Relaxed structures from a DFT study of interstitial Cr in HfO2 (Pca21)

They can include metastable forms and reference structures, such as a clean host or a free molecule. Learned potentials proposed many of the starting structures, and made any amorphous part.

A periodic cell (CrHf32O64, charge +2, net moment 2 μB), relaxed in HSE06:
97
Lattice="10.4923 0 0 5.2462 -10.0601 0 5.2462 0 -10.1175" pbc="T T T"
Hf 10.665 -8.864 -10.078
Hf 16.235 -8.887 -10.081
Hf 18.563 -6.156 -10.113
Hf 10.67 -3.834 -10.116
Hf 8.076 -1.286 -10.097
Hf 13.37 -1.204 -10.104
Cr 13.739 -8.641 -9.885
O 12.334 -9.873 -9.002
O 14.843 -9.967 -8.95
O 14.525 -4.852 -8.85
O 19.996 -9.975 -8.812
O 11.894 -5.198 -8.841
O 17.152 -5.182 -8.841
O 9.28 -4.808 -8.844
O 12.159 -0.109 -8.828
O 13.782 -7.285 -8.42
O 6.022 -2.753 -8.395
O 16.525 -7.845 -8.295
O 8.595 -7.204 -8.348
O 11.225 -2.83 -8.337
O 8.597 -2.178 -8.305
O 13.844 -2.226 -8.29
O 11.169 -7.847 -8.229
Hf 10.29 -6.178 -7.57
Hf 15.58 -6.2 -7.599
Hf 12.921 -3.861 -7.556
Hf 7.702 -3.85 -7.578
Hf 10.359 -1.196 -7.558
Hf 18.264 -8.833 -7.491
Hf 5.023 -1.282 -7.461
Hf 12.863 -8.745 -7.301
O 6.394 -0.144 -6.356
O 9.032 -9.921 -6.262
O 14.286 -9.906 -6.342
O 6.432 -5.236 -6.321
O 11.688 -5.228 -6.302
O 9.05 -4.838 -6.303
O 14.329 -4.85 -6.323
O 11.671 -0.17 -6.32
O 14.901 -7.275 -5.905
O 9.707 -7.236 -5.806
O 12.36 -2.868 -5.787
O 7.089 -2.834 -5.822
O 9.748 -2.194 -5.785
O 7.109 -7.879 -5.742
O 4.474 -2.216 -5.728
O 12.302 -7.844 -5.598
Hf 15.856 -8.887 -5.083
Hf 8.016 -1.199 -5.056
Hf 10.565 -8.891 -4.992
Hf 8.02 -6.199 -5.029
Hf 13.278 -6.149 -5.011
Hf 5.406 -3.888 -5.032
Hf 10.624 -3.865 -5.032
Hf 13.22 -1.212 -5.019
O 9.211 -9.887 -3.762
O 14.488 -9.869 -3.809
O 6.636 -5.206 -3.784
O 11.861 -5.242 -3.768
O 9.26 -4.863 -3.778
O 14.502 -4.843 -3.788
O 6.608 -0.206 -3.824
O 11.835 -0.206 -3.815
O 5.92 -7.88 -3.293
O 8.575 -7.221 -3.256
O 13.836 -7.198 -3.267
O 11.19 -2.855 -3.259
O 5.946 -2.846 -3.251
O 8.566 -2.165 -3.273
O 11.153 -7.942 -3.175
O 3.309 -2.176 -3.228
Hf 7.63 -8.909 -2.619
Hf 12.966 -8.905 -2.576
Hf 5.071 -6.208 -2.505
Hf 10.313 -6.232 -2.508
Hf 12.922 -3.866 -2.53
Hf 7.694 -3.828 -2.534
Hf 5.069 -1.177 -2.525
Hf 10.316 -1.158 -2.524
O 8.987 -9.849 -1.259
O 6.466 -5.176 -1.271
O 3.843 -4.821 -1.268
O 9.113 -4.822 -1.28
O 1.179 -0.157 -1.267
O 6.524 -0.236 -1.279
O 14.34 -9.844 -1.246
O 11.695 -5.245 -1.246
O 7.145 -7.764 -0.817
O 12.521 -7.831 -0.802
O 9.81 -2.188 -0.756
O 4.592 -7.158 -0.697
O 1.915 -2.891 -0.747
O 7.197 -2.871 -0.705
O 4.559 -2.165 -0.746
O 9.748 -7.279 -0.627
Hf 8.015 -6.028 -0.03
Hf 10.678 -3.856 -0.006

A periodic cell (CrHf32O64, charge +1, net moment 1 μB), relaxed in HSE06:
97
Lattice="10.4923 0 0 5.2462 -10.0601 0 5.2462 0 -10.1175" pbc="T T T"
Hf 10.664 -8.862 -10.09
Hf 16.126 -8.895 -10.065
Hf 18.545 -6.173 -10.115
Hf 10.665 -3.845 -10.11
Hf 8.087 -1.268 -10.093
Hf 13.343 -1.191 -10.104
Cr 13.646 -8.64 -9.865
O 12.213 -9.986 -8.965
O 14.76 -9.974 -8.89
O 19.923 -9.933 -8.815
O 11.893 -5.202 -8.839
O 17.144 -5.19 -8.842
O 9.278 -4.825 -8.845
O 14.526 -4.824 -8.85
O 12.086 -0.146 -8.817
O 13.795 -7.234 -8.384
O 6.014 -2.772 -8.372
O 11.176 -7.856 -8.26
O 16.505 -7.858 -8.292
O 8.587 -7.204 -8.337
O 11.224 -2.841 -8.329
O 8.607 -2.199 -8.303
O 13.841 -2.204 -8.288
Hf 10.307 -6.19 -7.574
Hf 15.569 -6.198 -7.597
Hf 7.704 -3.858 -7.576
Hf 12.931 -3.857 -7.563
Hf 18.252 -8.854 -7.52
Hf 5.042 -1.244 -7.497
Hf 10.366 -1.198 -7.55
Hf 12.906 -8.82 -7.397
O 9.056 -9.903 -6.275
O 14.313 -9.902 -6.312
O 6.44 -5.23 -6.321
O 11.695 -5.221 -6.306
O 9.062 -4.839 -6.306
O 14.329 -4.847 -6.322
O 6.419 -0.168 -6.336
O 11.693 -0.177 -6.311
O 14.961 -7.243 -5.86
O 7.138 -7.885 -5.756
O 9.736 -7.223 -5.8
O 12.379 -2.86 -5.784
O 7.121 -2.845 -5.802
O 4.5 -2.203 -5.757
O 9.765 -2.191 -5.77
O 12.34 -7.853 -5.658
Hf 15.878 -8.884 -5.074
Hf 10.609 -8.883 -5.013
Hf 8.028 -6.201 -5.039
Hf 13.282 -6.175 -5.027
Hf 5.413 -3.88 -5.037
Hf 10.641 -3.868 -5.032
Hf 8.029 -1.194 -5.043
Hf 13.247 -1.196 -5.028
O 9.241 -9.88 -3.767
O 14.506 -9.867 -3.792
O 6.648 -5.205 -3.787
O 11.882 -5.233 -3.775
O 9.271 -4.858 -3.78
O 14.519 -4.847 -3.787
O 6.63 -0.196 -3.807
O 11.865 -0.199 -3.807
O 5.931 -7.876 -3.302
O 8.579 -7.215 -3.269
O 13.833 -7.2 -3.26
O 11.194 -2.852 -3.256
O 5.953 -2.84 -3.258
O 8.571 -2.163 -3.257
O 11.171 -7.919 -3.206
O 3.322 -2.18 -3.244
Hf 7.65 -8.893 -2.592
Hf 12.958 -8.895 -2.551
Hf 5.075 -6.212 -2.506
Hf 10.307 -6.232 -2.505
Hf 12.931 -3.865 -2.531
Hf 7.694 -3.83 -2.53
Hf 5.075 -1.172 -2.522
Hf 10.325 -1.157 -2.521
O 6.453 -5.165 -1.272
O 3.832 -4.83 -1.266
O 9.107 -4.814 -1.277
O 6.505 -0.228 -1.268
O 1.182 -0.146 -1.278
O 9.013 -9.866 -1.246
O 14.332 -9.846 -1.241
O 11.689 -5.236 -1.249
O 7.079 -7.731 -0.861
O 12.465 -7.838 -0.785
O 1.912 -2.878 -0.751
O 4.564 -2.185 -0.753
O 9.71 -7.273 -0.678
O 4.551 -7.171 -0.708
O 7.194 -2.865 -0.704
O 9.808 -2.169 -0.738
Hf 8.021 -6.055 -0.021
Hf 10.676 -3.846 -0.007

A periodic cell (CrHf32O64), relaxed in HSE06:
97
Lattice="10.4923 0 0 5.2462 -10.0601 0 5.2462 0 -10.1175" pbc="T T T"
Hf 10.684 -8.859 -10.093
Hf 16.084 -8.903 -10.065
Hf 18.532 -6.184 -10.113
Hf 13.241 -6.118 -10.102
Hf 10.658 -3.845 -10.1
Hf 8.075 -1.254 -10.107
Hf 13.335 -1.181 -10.109
Cr 13.656 -8.612 -9.902
O 12.182 -10.005 -8.972
O 14.721 -9.953 -8.861
O 19.904 -9.917 -8.824
O 11.875 -5.206 -8.821
O 17.139 -5.188 -8.839
O 9.268 -4.823 -8.84
O 14.525 -4.807 -8.835
O 12.055 -0.169 -8.811
O 13.843 -7.214 -8.354
O 6.009 -2.772 -8.372
O 16.509 -7.854 -8.299
O 11.174 -7.849 -8.264
O 8.585 -7.199 -8.327
O 11.221 -2.844 -8.317
O 8.604 -2.196 -8.307
O 13.837 -2.191 -8.284
Hf 10.305 -6.184 -7.57
Hf 15.571 -6.193 -7.592
Hf 7.701 -3.853 -7.575
Hf 12.935 -3.855 -7.562
Hf 10.361 -1.189 -7.554
Hf 18.243 -8.86 -7.539
Hf 12.925 -8.825 -7.45
Hf 5.046 -1.231 -7.509
O 9.063 -9.893 -6.287
O 14.32 -9.896 -6.308
O 6.445 -5.22 -6.31
O 11.697 -5.217 -6.3
O 9.062 -4.836 -6.302
O 14.328 -4.843 -6.31
O 6.429 -0.171 -6.344
O 11.702 -0.181 -6.308
O 7.146 -7.882 -5.777
O 9.75 -7.212 -5.791
O 14.983 -7.232 -5.841
O 12.39 -2.858 -5.776
O 7.128 -2.841 -5.801
O 4.513 -2.197 -5.767
O 9.772 -2.189 -5.769
O 12.357 -7.854 -5.68
Hf 15.891 -8.883 -5.07
Hf 10.626 -8.881 -5.026
Hf 8.031 -6.208 -5.034
Hf 13.289 -6.185 -5.024
Hf 5.417 -3.875 -5.027
Hf 10.649 -3.866 -5.03
Hf 8.033 -1.186 -5.047
Hf 13.258 -1.184 -5.026
O 9.267 -9.89 -3.785
O 14.512 -9.869 -3.792
O 6.662 -5.207 -3.777
O 11.894 -5.23 -3.773
O 9.278 -4.859 -3.776
O 14.537 -4.857 -3.776
O 6.642 -0.192 -3.811
O 11.875 -0.203 -3.796
O 5.929 -7.875 -3.327
O 8.583 -7.229 -3.278
O 13.834 -7.203 -3.253
O 11.193 -2.858 -3.252
O 5.96 -2.84 -3.258
O 3.33 -2.195 -3.256
O 8.569 -2.169 -3.256
O 11.18 -7.915 -3.218
Hf 7.657 -8.893 -2.534
Hf 12.956 -8.893 -2.543
Hf 5.09 -6.225 -2.494
Hf 10.294 -6.239 -2.498
Hf 12.935 -3.869 -2.526
Hf 7.697 -3.839 -2.508
Hf 5.075 -1.169 -2.523
Hf 10.322 -1.161 -2.528
O 9.042 -9.908 -1.265
O 6.425 -5.141 -1.267
O 3.815 -4.839 -1.258
O 9.096 -4.834 -1.266
O 1.173 -0.167 -1.278
O 6.514 -0.235 -1.273
O 14.339 -9.845 -1.245
O 11.682 -5.236 -1.247
O 7.027 -7.693 -0.94
O 12.453 -7.842 -0.785
O 1.9 -2.875 -0.755
O 4.559 -2.198 -0.754
O 9.715 -7.276 -0.706
O 4.534 -7.175 -0.699
O 7.19 -2.858 -0.694
O 9.796 -2.174 -0.74
Hf 10.659 -3.854 -0.009

A periodic cell (CrHf32O64, net moment 2 μB), relaxed in HSE06:
97
Lattice="10.4923 0 0 5.2462 -10.0601 0 5.2462 0 -10.1175" pbc="T T T"
Hf 10.708 -8.875 -10.066
Hf 16.094 -8.891 -10.069
Hf 18.551 -6.183 -10.114
Hf 10.648 -3.819 -10.101
Hf 15.926 -3.845 -10.112
Hf 8.028 -1.199 -10.075
Hf 13.323 -1.169 -10.113
Cr 13.669 -8.528 -9.953
O 17.135 -5.234 -8.855
O 14.508 -4.813 -8.852
O 14.574 -9.911 -8.844
O 19.778 -9.858 -8.842
O 11.875 -5.204 -8.841
O 9.271 -4.83 -8.849
O 6.586 -0.333 -8.777
O 11.964 -0.205 -8.817
O 13.782 -7.23 -8.391
O 11.162 -7.912 -8.26
O 16.482 -7.89 -8.278
O 8.571 -7.187 -8.3
O 5.938 -2.912 -8.268
O 11.201 -2.854 -8.292
O 8.585 -2.201 -8.294
O 13.823 -2.174 -8.293
Hf 18.237 -8.887 -7.553
Hf 10.315 -6.198 -7.574
Hf 15.559 -6.203 -7.604
Hf 7.691 -3.873 -7.574
Hf 12.936 -3.844 -7.566
Hf 5.061 -1.201 -7.568
Hf 10.333 -1.181 -7.562
Hf 12.894 -8.938 -7.527
O 9.091 -9.89 -6.302
O 14.327 -9.9 -6.308
O 6.449 -5.245 -6.325
O 11.705 -5.219 -6.314
O 14.329 -4.855 -6.329
O 9.083 -4.848 -6.32
O 6.444 -0.208 -6.279
O 11.714 -0.197 -6.318
O 7.176 -7.909 -5.752
O 9.778 -7.207 -5.783
O 15.007 -7.223 -5.841
O 7.173 -2.884 -5.754
O 12.41 -2.869 -5.763
O 9.79 -2.178 -5.762
O 12.391 -7.878 -5.743
O 4.532 -2.194 -5.749
Hf 15.893 -8.892 -5.091
Hf 8.042 -6.204 -5.055
Hf 5.418 -3.872 -5.051
Hf 10.663 -8.879 -5.031
Hf 13.29 -6.206 -5.047
Hf 10.657 -3.863 -5.04
Hf 8.036 -1.186 -5.035
Hf 13.291 -1.192 -5.044
O 9.272 -9.873 -3.784
O 14.53 -9.867 -3.794
O 6.663 -5.212 -3.785
O 11.907 -5.219 -3.79
O 9.275 -4.84 -3.794
O 14.537 -4.848 -3.786
O 6.657 -0.184 -3.781
O 11.885 -0.204 -3.804
O 5.94 -7.877 -3.328
O 8.603 -7.203 -3.279
O 13.846 -7.197 -3.256
O 5.954 -2.832 -3.251
O 11.21 -7.889 -3.234
O 11.197 -2.861 -3.236
O 3.331 -2.167 -3.233
O 8.585 -2.146 -3.226
Hf 7.668 -8.872 -2.608
Hf 12.976 -8.891 -2.54
Hf 5.097 -6.215 -2.504
Hf 10.329 -6.206 -2.522
Hf 12.945 -3.859 -2.526
Hf 7.694 -3.822 -2.537
Hf 5.08 -1.162 -2.513
Hf 10.339 -1.156 -2.513
O 14.357 -9.857 -1.263
O 9.049 -9.828 -1.252
O 11.715 -5.218 -1.262
O 6.442 -5.127 -1.276
O 3.842 -4.825 -1.262
O 9.118 -4.771 -1.29
O 6.513 -0.217 -1.268
O 1.23 -0.14 -1.263
O 7.06 -7.674 -0.938
O 12.465 -7.854 -0.763
O 4.552 -7.184 -0.697
O 9.778 -7.182 -0.71
O 1.914 -2.862 -0.721
O 7.181 -2.851 -0.696
O 4.543 -2.144 -0.719
O 9.823 -2.141 -0.692
Hf 8.023 -6.026 -0.026

A periodic cell (CrHf32O64, charge +6), relaxed in DD-RSH-CAM:
97
Lattice="10.4923 0 0 5.2462 -10.0601 0 5.2462 0 -10.1175" pbc="T T T"
Hf 13.342 -6.202 -10.065
Hf 10.674 -3.822 -10.061
Hf 13.312 -1.229 -10.077
O 14.557 -4.8 -8.86
O 14.607 -9.916 -8.821
O 17.242 -5.299 -8.8
O 11.959 -5.168 -8.805
O 9.328 -5.037 -8.825
O 6.787 -0.186 -8.84
O 11.98 -0.144 -8.834
O 20.121 -9.916 -8.715
O 16.272 -7.697 -8.515
O 6.093 -2.966 -8.472
O 8.652 -2.371 -8.514
O 11.25 -2.803 -8.368
O 11.049 -7.893 -8.314
O 13.739 -7.154 -8.29
O 13.996 -2.145 -8.328
O 8.557 -7.723 -8.196
Hf 15.504 -6.07 -7.561
Hf 7.747 -3.928 -7.588
Hf 12.973 -3.745 -7.584
Hf 12.92 -8.863 -7.519
Hf 10.519 -6.041 -7.532
Hf 10.11 -1.314 -7.489
Cr 9.551 -8.836 -7.44
Hf 5.308 -1.518 -7.449
Hf 17.316 -8.84 -7.349
O 10.968 -9.681 -6.567
O 8.572 -9.767 -6.515
O 8.458 -0.204 -6.367
O 6.44 -5.093 -6.267
O 11.742 -5.124 -6.254
O 9.095 -5.008 -6.315
O 14.31 -4.786 -6.28
O 16.251 -10.008 -6.205
O 9.753 -7.481 -6.125
O 6.846 -2.543 -6.141
O 12.249 -2.673 -5.972
O 14.965 -7.264 -5.93
O 9.544 -2.44 -5.856
O 12.349 -7.787 -5.75
O 4.391 -2.156 -5.765
O 6.997 -7.746 -5.657
Hf 8.025 -6.17 -4.996
Hf 13.358 -6.209 -5.031
Hf 5.394 -3.815 -5.003
Hf 10.711 -3.831 -4.989
Hf 7.989 -1.413 -4.829
Hf 10.699 -8.638 -4.678
Hf 13.166 -1.394 -4.746
Hf 15.761 -8.629 -4.636
O 9.36 -10.005 -3.853
O 6.731 -0.055 -3.856
O 9.357 -4.908 -3.77
O 11.994 -0.009 -3.786
O 14.583 -10.03 -3.691
O 6.743 -5.156 -3.748
O 11.993 -5.159 -3.746
O 14.628 -4.912 -3.741
O 9.006 -7.431 -3.591
O 14.197 -7.44 -3.46
O 6.324 -2.656 -3.51
O 11.575 -2.608 -3.521
O 3.608 -2.355 -3.272
O 8.884 -2.37 -3.242
O 6.241 -7.728 -3.094
O 11.53 -7.741 -3.111
Hf 7.889 -8.872 -2.524
Hf 10.407 -6.172 -2.463
Hf 13.063 -3.902 -2.468
Hf 5.215 -1.201 -2.539
Hf 13.113 -8.926 -2.436
Hf 5.174 -6.156 -2.405
Hf 7.806 -3.884 -2.448
Hf 10.46 -1.231 -2.447
O 9.215 -9.913 -1.3
O 9.172 -4.884 -1.253
O 1.374 -0.185 -1.3
O 6.591 -0.222 -1.302
O 11.808 -5.252 -1.227
O 6.523 -5.18 -1.201
O 3.878 -4.888 -1.215
O 14.464 -9.91 -1.133
O 9.752 -7.282 -0.853
O 12.383 -2.805 -0.873
O 4.592 -2.223 -0.832
O 9.806 -2.231 -0.754
O 7.243 -7.881 -0.703
O 12.473 -7.929 -0.691
O 4.545 -7.26 -0.735
O 7.182 -2.835 -0.748
Hf 5.592 -8.903 -0.112
Hf 10.685 -8.941 -0.074
Hf 13.286 -6.235 -0.016
Hf 10.722 -3.877 -0.034
Hf 2.87 -1.186 -0.019

A periodic cell (CrHf32O64, charge +5, net moment 1 μB), relaxed in DD-RSH-CAM:
97
Lattice="10.4923 0 0 5.2462 -10.0601 0 5.2462 0 -10.1175" pbc="T T T"
Hf 10.678 -8.864 -10.057
Hf 18.585 -6.09 -10.097
Hf 13.109 -6 -10.059
Hf 15.879 -3.913 -10.115
Hf 10.64 -3.771 -10.094
Hf 7.905 -1.425 -10.076
Cr 13.981 -8.731 -9.97
Hf 13.488 -1.274 -10.026
Hf 16.695 -8.87 -9.874
O 12.609 -9.656 -9.117
O 15.002 -9.809 -9.036
O 15.119 -0.186 -8.9
O 11.854 -5.127 -8.781
O 17.153 -5.14 -8.807
O 14.503 -4.948 -8.835
O 9.274 -4.781 -8.806
O 17.794 -10.007 -8.73
O 13.862 -7.414 -8.602
O 6.155 -2.646 -8.575
O 8.641 -7.258 -8.451
O 11.269 -2.709 -8.39
O 11.24 -7.786 -8.263
O 13.96 -2.348 -8.306
O 8.621 -2.115 -8.311
O 16.61 -7.754 -8.175
Hf 10.243 -6.195 -7.555
Hf 7.689 -3.821 -7.555
Hf 15.57 -6.164 -7.532
Hf 12.885 -3.828 -7.495
Hf 5.103 -1.397 -7.367
Hf 10.326 -1.244 -7.431
Hf 12.903 -8.618 -7.212
Hf 18.326 -8.626 -7.182
O 14.229 -9.953 -6.358
O 6.391 -0.063 -6.393
O 6.378 -5.173 -6.274
O 11.605 -5.197 -6.272
O 8.983 -4.876 -6.263
O 14.266 -4.886 -6.292
O 11.606 -0.061 -6.31
O 9.02 -10.011 -6.247
O 14.638 -7.404 -6.078
O 9.428 -7.419 -5.976
O 6.89 -2.706 -5.963
O 12.216 -2.78 -5.855
O 9.619 -2.256 -5.83
O 4.343 -2.299 -5.693
O 17.4 -7.759 -5.598
O 12.104 -7.743 -5.626
Hf 7.93 -1.199 -5.06
Hf 10.509 -8.927 -4.986
Hf 15.742 -8.881 -5.04
Hf 13.206 -6.15 -4.985
Hf 5.342 -3.876 -4.956
Hf 10.562 -3.865 -5.008
Hf 13.167 -1.231 -4.979
Hf 7.959 -6.147 -4.933
O 14.406 -9.905 -3.81
O 11.808 -5.243 -3.754
O 14.444 -4.864 -3.773
O 6.539 -0.215 -3.825
O 11.756 -0.195 -3.82
O 9.157 -9.895 -3.711
O 6.603 -5.177 -3.721
O 9.245 -4.885 -3.744
O 13.844 -7.259 -3.351
O 8.536 -2.223 -3.354
O 11.189 -2.83 -3.323
O 5.875 -7.892 -3.212
O 11.132 -7.938 -3.218
O 8.57 -7.247 -3.246
O 5.931 -2.834 -3.217
O 3.292 -2.19 -3.223
Hf 7.563 -8.927 -2.633
Hf 12.93 -8.931 -2.587
Hf 5.021 -6.207 -2.477
Hf 10.326 -6.237 -2.543
Hf 12.884 -3.867 -2.549
Hf 7.686 -3.813 -2.46
Hf 5.039 -1.183 -2.473
Hf 10.262 -1.176 -2.531
O 3.811 -4.803 -1.261
O 1.101 -0.184 -1.252
O 8.817 -9.919 -1.2
O 14.283 -9.879 -1.228
O 11.632 -5.274 -1.223
O 6.408 -5.181 -1.214
O 9.052 -5.005 -1.239
O 6.471 -0.199 -1.224
O 12.531 -7.714 -0.902
O 9.729 -2.33 -0.879
O 12.313 -2.947 -0.825
O 7.292 -7.863 -0.724
O 4.603 -7.156 -0.701
O 7.158 -2.858 -0.693
O 4.434 -2.157 -0.724
O 9.776 -7.635 -0.619

A periodic cell (CrHf32O64, charge +4, net moment 2 μB), relaxed in DD-RSH-CAM:
97
Lattice="10.4923 0 0 5.2462 -10.0601 0 5.2462 0 -10.1175" pbc="T T T"
Hf 18.529 -6.279 -10.086
Hf 13.318 -6.22 -10.083
Hf 10.671 -3.828 -10.087
Hf 8.079 -1.179 -10.111
Hf 13.304 -1.186 -10.082
O 14.523 -4.81 -8.856
O 14.554 -9.876 -8.833
O 20.004 -9.891 -8.814
O 17.185 -5.259 -8.823
O 11.911 -5.197 -8.831
O 9.272 -4.916 -8.849
O 6.753 -0.171 -8.85
O 11.866 -0.207 -8.837
O 16.293 -7.74 -8.49
O 6.012 -2.929 -8.383
O 8.602 -2.276 -8.414
O 11.096 -7.854 -8.326
O 13.74 -7.16 -8.298
O 11.188 -2.869 -8.297
O 13.868 -2.158 -8.319
O 8.568 -7.453 -8.18
Hf 15.508 -6.108 -7.58
Hf 10.414 -5.988 -7.583
Hf 7.705 -3.893 -7.591
Hf 12.944 -3.801 -7.576
Hf 5.136 -1.377 -7.583
Hf 12.938 -8.872 -7.527
Hf 10.173 -1.241 -7.527
Hf 17.551 -8.832 -7.44
Cr 9.748 -8.69 -7.385
O 8.638 -9.859 -6.508
O 11.084 -9.734 -6.54
O 16.44 -10.017 -6.257
O 6.439 -5.156 -6.296
O 11.722 -5.157 -6.285
O 9.09 -4.926 -6.312
O 14.32 -4.795 -6.292
O 8.613 -0.112 -6.346
O 9.806 -7.403 -6.044
O 7.035 -2.715 -5.954
O 14.971 -7.251 -5.912
O 12.36 -2.753 -5.84
O 9.717 -2.303 -5.768
O 4.521 -2.135 -5.798
O 7.013 -7.77 -5.687
O 12.399 -7.823 -5.711
Hf 8.024 -6.174 -5.026
Hf 13.352 -6.202 -5.034
Hf 5.417 -3.835 -5.035
Hf 10.718 -3.848 -4.983
Hf 13.291 -1.211 -4.982
Hf 8.066 -1.368 -4.872
Hf 15.798 -8.687 -4.751
Hf 10.729 -8.671 -4.688
O 6.736 -0.102 -3.859
O 9.372 -9.959 -3.827
O 6.724 -5.208 -3.767
O 11.985 -5.222 -3.758
O 9.322 -4.886 -3.775
O 11.997 -0.111 -3.794
O 14.605 -10.003 -3.724
O 14.607 -4.884 -3.748
O 8.919 -7.398 -3.539
O 14.116 -7.396 -3.423
O 6.137 -2.784 -3.365
O 11.323 -2.851 -3.276
O 3.442 -2.248 -3.312
O 8.721 -2.28 -3.166
O 6.16 -7.804 -3.123
O 11.456 -7.784 -3.076
Hf 7.833 -8.896 -2.531
Hf 13.092 -8.931 -2.462
Hf 10.384 -6.153 -2.465
Hf 7.751 -3.891 -2.453
Hf 13.032 -3.876 -2.482
Hf 5.15 -1.224 -2.532
Hf 10.43 -1.246 -2.459
Hf 5.132 -6.179 -2.435
O 9.169 -9.91 -1.287
O 9.147 -4.869 -1.251
O 1.332 -0.21 -1.295
O 6.547 -0.228 -1.304
O 14.43 -9.911 -1.203
O 11.778 -5.258 -1.228
O 6.501 -5.196 -1.221
O 3.862 -4.908 -1.224
O 9.75 -7.256 -0.819
O 1.925 -2.85 -0.769
O 4.555 -2.221 -0.807
O 12.465 -7.96 -0.68
O 7.218 -7.896 -0.718
O 4.539 -7.258 -0.727
O 7.177 -2.848 -0.7
O 9.817 -2.191 -0.685
Hf 5.519 -8.942 -0.108
Hf 10.654 -8.936 -0.069
Hf 10.713 -3.88 -0.015

A periodic cell (CrHf32O64, charge +3, net moment 3 μB), relaxed in DD-RSH-CAM:
97
Lattice="10.4923 0 0 5.2462 -10.0601 0 5.2462 0 -10.1175" pbc="T T T"
Hf 18.539 -6.285 -10.067
Hf 13.312 -6.223 -10.078
Hf 10.675 -3.821 -10.085
Hf 8.072 -1.174 -10.112
Hf 13.317 -1.172 -10.086
O 19.981 -9.919 -8.854
O 14.527 -4.82 -8.855
O 6.741 -0.164 -8.858
O 14.545 -9.872 -8.841
O 17.179 -5.25 -8.827
O 11.917 -5.182 -8.832
O 9.275 -4.896 -8.85
O 11.861 -0.211 -8.838
O 16.309 -7.769 -8.466
O 11.144 -7.801 -8.367
O 5.995 -2.917 -8.361
O 8.589 -2.262 -8.403
O 13.76 -7.163 -8.296
O 11.18 -2.867 -8.288
O 13.852 -2.183 -8.337
O 8.565 -7.4 -8.206
Hf 15.52 -6.124 -7.584
Hf 10.4 -6.002 -7.587
Hf 7.702 -3.889 -7.591
Hf 12.944 -3.811 -7.574
Hf 5.091 -1.359 -7.576
Hf 12.924 -8.871 -7.539
Hf 10.176 -1.231 -7.535
Hf 17.63 -8.848 -7.442
Cr 9.788 -8.691 -7.407
O 8.628 -9.942 -6.485
O 11.117 -9.774 -6.526
O 8.623 -0.105 -6.362
O 16.434 -10 -6.283
O 6.452 -5.179 -6.299
O 11.726 -5.168 -6.288
O 9.097 -4.888 -6.311
O 14.327 -4.805 -6.296
O 9.813 -7.344 -5.988
O 14.98 -7.238 -5.894
O 7.066 -2.758 -5.917
O 12.369 -2.768 -5.833
O 9.741 -2.274 -5.754
O 4.534 -2.169 -5.786
O 7.031 -7.785 -5.688
O 12.413 -7.832 -5.715
Hf 8.057 -6.189 -5.043
Hf 13.344 -6.199 -5.034
Hf 5.431 -3.857 -5.033
Hf 10.715 -3.848 -4.992
Hf 13.301 -1.211 -4.99
Hf 8.065 -1.355 -4.887
Hf 15.806 -8.698 -4.778
Hf 10.724 -8.685 -4.721
O 9.371 -9.95 -3.819
O 6.73 -5.223 -3.767
O 11.981 -5.222 -3.757
O 9.326 -4.886 -3.777
O 14.601 -4.88 -3.751
O 6.735 -0.114 -3.847
O 11.987 -0.126 -3.803
O 14.596 -9.991 -3.744
O 8.87 -7.374 -3.482
O 14.083 -7.376 -3.405
O 11.316 -2.854 -3.272
O 6.117 -2.801 -3.344
O 3.436 -2.238 -3.283
O 8.707 -2.269 -3.171
O 6.127 -7.826 -3.124
O 11.426 -7.796 -3.09
Hf 7.821 -8.899 -2.536
Hf 13.079 -8.924 -2.47
Hf 10.379 -6.157 -2.461
Hf 7.745 -3.89 -2.458
Hf 13.026 -3.875 -2.477
Hf 5.147 -1.222 -2.526
Hf 10.423 -1.238 -2.477
Hf 5.126 -6.18 -2.442
O 9.163 -9.903 -1.286
O 9.134 -4.871 -1.25
O 1.323 -0.213 -1.298
O 6.545 -0.224 -1.298
O 14.43 -9.905 -1.232
O 6.495 -5.197 -1.223
O 11.769 -5.249 -1.227
O 3.86 -4.905 -1.225
O 9.764 -7.243 -0.79
O 1.928 -2.853 -0.753
O 4.559 -2.206 -0.786
O 12.463 -7.953 -0.687
O 7.225 -7.897 -0.734
O 4.541 -7.255 -0.732
O 7.18 -2.846 -0.702
O 9.82 -2.19 -0.698
Hf 5.517 -8.936 -0.106
Hf 10.657 -8.933 -0.062
Hf 10.706 -3.875 -0.006
